Relaxed structures: Mg2RhAl3

Hydrostatic pressure was applied to Mg2RhAl3. The atoms and the lattice relaxed at each pressure.

Mg2RhAl3 (R-3m), relaxed in PBEsol:
{"group": "R-3m", "cell": {"a": 5.279, "c": 12.389}, "sites": [["Al", "9d", 0, 0.5, 0.5], ["Mg", "6c", 0, 0, 0.3721], ["Rh", "3a", 0, 0, 0]]}

Mg2RhAl3 (R-3m), relaxed in r2SCAN+SOC:
{"group": "R-3m", "cell": {"a": 5.275, "c": 12.436}, "sites": [["Al", "9d", 0, 0.5, 0.5], ["Mg", "6c", 0, 0, 0.3721], ["Rh", "3a", 0, 0, 0]]}

Mg2RhAl3 (R-3m), relaxed in HSE06:
{"group": "R-3m", "cell": {"a": 5.28, "c": 12.428}, "sites": [["Al", "9d", 0, 0.5, 0.5], ["Mg", "6c", 0, 0, 0.3717], ["Rh", "3a", 0, 0, 0]]}

Mg2RhAl3 (R-3m), relaxed in HSE03:
{"group": "R-3m", "cell": {"a": 5.284, "c": 12.433}, "sites": [["Al", "9d", 0, 0.5, 0.5], ["Mg", "6c", 0, 0, 0.3717], ["Rh", "3a", 0, 0, 0]]}

Mg2RhAl3 (R-3m), at 5 GPa, relaxed in r2SCAN:
{"group": "R-3m", "cell": {"a": 5.185, "c": 12.297}, "sites": [["Al", "9d", 0, 0.5, 0.5], ["Mg", "6c", 0, 0, 0.3722], ["Rh", "3a", 0, 0, 0]]}

Mg2RhAl3 (R-3m), at 5 GPa, relaxed in PBEsol:
{"group": "R-3m", "cell": {"a": 5.185, "c": 12.251}, "sites": [["Al", "9d", 0, 0.5, 0.5], ["Mg", "6c", 0, 0, 0.3722], ["Rh", "3a", 0, 0, 0]]}

Mg2RhAl3 (R-3m), at 5 GPa, relaxed in r2SCAN+SOC:
{"group": "R-3m", "cell": {"a": 5.185, "c": 12.296}, "sites": [["Al", "9d", 0, 0.5, 0.5], ["Mg", "6c", 0, 0, 0.3722], ["Rh", "3a", 0, 0, 0]]}

Mg2RhAl3 (R-3m), at 5 GPa, relaxed in HSE06:
{"group": "R-3m", "cell": {"a": 5.189, "c": 12.284}, "sites": [["Al", "9d", 0, 0.5, 0.5], ["Mg", "6c", 0, 0, 0.3718], ["Rh", "3a", 0, 0, 0]]}

Mg2RhAl3 (R-3m), at 5 GPa, relaxed in HSE03:
{"group": "R-3m", "cell": {"a": 5.193, "c": 12.288}, "sites": [["Al", "9d", 0, 0.5, 0.5], ["Mg", "6c", 0, 0, 0.3719], ["Rh", "3a", 0, 0, 0]]}

Mg2RhAl3 (R-3m), at 10 GPa, relaxed in r2SCAN:
{"group": "R-3m", "cell": {"a": 5.11, "c": 12.177}, "sites": [["Al", "9d", 0, 0.5, 0.5], ["Mg", "6c", 0, 0, 0.3723], ["Rh", "3a", 0, 0, 0]]}

Mg2RhAl3 (R-3m), at 10 GPa, relaxed in PBEsol:
{"group": "R-3m", "cell": {"a": 5.108, "c": 12.133}, "sites": [["Al", "9d", 0, 0.5, 0.5], ["Mg", "6c", 0, 0, 0.3723], ["Rh", "3a", 0, 0, 0]]}

Mg2RhAl3 (R-3m), at 10 GPa, relaxed in r2SCAN+SOC:
{"group": "R-3m", "cell": {"a": 5.11, "c": 12.176}, "sites": [["Al", "9d", 0, 0.5, 0.5], ["Mg", "6c", 0, 0, 0.3723], ["Rh", "3a", 0, 0, 0]]}

Mg2RhAl3 (R-3m), at 10 GPa, relaxed in HSE06:
{"group": "R-3m", "cell": {"a": 5.115, "c": 12.161}, "sites": [["Al", "9d", 0, 0.5, 0.5], ["Mg", "6c", 0, 0, 0.3719], ["Rh", "3a", 0, 0, 0]]}

Mg2RhAl3 (R-3m), at 10 GPa, relaxed in HSE03:
{"group": "R-3m", "cell": {"a": 5.117, "c": 12.165}, "sites": [["Al", "9d", 0, 0.5, 0.5], ["Mg", "6c", 0, 0, 0.372], ["Rh", "3a", 0, 0, 0]]}

Mg2RhAl3 (R-3m), at 15 GPa, relaxed in r2SCAN:
{"group": "R-3m", "cell": {"a": 5.047, "c": 12.072}, "sites": [["Al", "9d", 0, 0.5, 0.5], ["Mg", "6c", 0, 0, 0.3724], ["Rh", "3a", 0, 0, 0]]}

Mg2RhAl3 (R-3m), at 15 GPa, relaxed in PBEsol:
{"group": "R-3m", "cell": {"a": 5.042, "c": 12.031}, "sites": [["Al", "9d", 0, 0.5, 0.5], ["Mg", "6c", 0, 0, 0.3723], ["Rh", "3a", 0, 0, 0]]}

Mg2RhAl3 (R-3m), at 15 GPa, relaxed in r2SCAN+SOC:
{"group": "R-3m", "cell": {"a": 5.047, "c": 12.071}, "sites": [["Al", "9d", 0, 0.5, 0.5], ["Mg", "6c", 0, 0, 0.3724], ["Rh", "3a", 0, 0, 0]]}

Mg2RhAl3 (R-3m), at 15 GPa, relaxed in HSE06:
{"group": "R-3m", "cell": {"a": 5.051, "c": 12.054}, "sites": [["Al", "9d", 0, 0.5, 0.5], ["Mg", "6c", 0, 0, 0.372], ["Rh", "3a", 0, 0, 0]]}

Mg2RhAl3 (R-3m), at 15 GPa, relaxed in HSE03:
{"group": "R-3m", "cell": {"a": 5.053, "c": 12.057}, "sites": [["Al", "9d", 0, 0.5, 0.5], ["Mg", "6c", 0, 0, 0.3721], ["Rh", "3a", 0, 0, 0]]}

Mg2RhAl3 (R-3m), at 20 GPa, relaxed in r2SCAN:
{"group": "R-3m", "cell": {"a": 4.992, "c": 11.978}, "sites": [["Al", "9d", 0, 0.5, 0.5], ["Mg", "6c", 0, 0, 0.3725], ["Rh", "3a", 0, 0, 0]]}

Mg2RhAl3 (R-3m), at 20 GPa, relaxed in PBEsol:
{"group": "R-3m", "cell": {"a": 4.985, "c": 11.939}, "sites": [["Al", "9d", 0, 0.5, 0.5], ["Mg", "6c", 0, 0, 0.3724], ["Rh", "3a", 0, 0, 0]]}

Mg2RhAl3 (R-3m), at 20 GPa, relaxed in r2SCAN+SOC:
{"group": "R-3m", "cell": {"a": 4.992, "c": 11.977}, "sites": [["Al", "9d", 0, 0.5, 0.5], ["Mg", "6c", 0, 0, 0.3725], ["Rh", "3a", 0, 0, 0]]}

Mg2RhAl3 (R-3m), at 20 GPa, relaxed in HSE06:
{"group": "R-3m", "cell": {"a": 4.995, "c": 11.958}, "sites": [["Al", "9d", 0, 0.5, 0.5], ["Mg", "6c", 0, 0, 0.3721], ["Rh", "3a", 0, 0, 0]]}

Mg2RhAl3 (R-3m), at 20 GPa, relaxed in HSE03:
{"group": "R-3m", "cell": {"a": 4.997, "c": 11.962}, "sites": [["Al", "9d", 0, 0.5, 0.5], ["Mg", "6c", 0, 0, 0.3722], ["Rh", "3a", 0, 0, 0]]}
